Relaxed structures: LaZrCoAu

In LaZrCoAu, every Zr atom was replaced by Nb or Hf. Each began in the structure of LaZrCoAu, and the atoms and the lattice relaxed within its symmetry.

LaNbCoAu (Amm2), held on the lattice of LaZrCoAu, relaxed in PBEsol (Quantum ESPRESSO):
{"group": "Amm2", "cell": {"a": 4.407, "b": 3.697, "c": 10.096}, "sites": [["Au", "2b", 0.5, 0, 0.0725], ["Co", "2a", 0, 0, 0.9034], ["La", "2a", 0, 0, 0.6614], ["Nb", "2b", 0.5, 0, 0.3628]]}
